Relaxed structures from a DFT study of In2O3 (Ia-3) with H on 4.17% of the O sites (1.9×10²¹ cm⁻³); periodic array of neutral dopants, at the undoped r2SCAN lattice

They can include metastable forms, forms that only their symmetry keeps from distorting, and reference structures, such as a clean host or a free molecule. Many lattices were held, and may come from another functional.

A doped cell (1 H, 16 In and 23 O atoms), relaxed in r2SCAN on the undoped crystal's lattice:
40
Lattice="-5.0784 5.0784 5.0784 5.0784 -5.0784 5.0784 5.0784 5.0784 -5.0784" pbc="T T T"
In 2.871 5.087 -2.542
O 6.046 1.43 -1.337
O 4.096 3.65 -1.345
O 1.443 1.329 -1.087
O 3.663 6.407 -0.952
In 0.016 0.013 -0.006
In 5.088 0.011 0.012
In 7.619 2.208 0.001
In 2.53 2.869 -0.016
In 5.056 5.047 -0.017
O 3.631 1.331 0.965
O 1.376 6.413 0.977
O -0.958 1.427 1.342
O 0.974 3.643 1.339
O 1.346 -0.956 1.433
O 6.424 1.007 1.421
O 3.74 4.112 1.422
In 5.078 2.55 2.189
In -0.01 7.623 2.204
In 2.88 -0.008 2.543
In 2.194 5.085 2.536
In 5.064 -2.543 2.875
In 0.017 2.523 2.889
O 6.407 -0.985 3.637
O 3.746 6.051 3.647
O 4.144 1.404 3.713
O -1.3 4.08 3.678
O 1.364 0.978 3.75
O 6.06 3.634 3.754
O 3.65 -1.344 4.106
O 1.436 3.74 4.117
In 2.642 2.251 4.985
In 5.069 -0.022 5.081
In -2.542 2.856 5.102
O 3.67 3.755 6.045
O 1.431 -1.27 6.064
H 0.755 1.45 6.419
O -0.948 3.632 6.415
O 3.617 1.004 6.474
In 2.26 -0.083 7.663
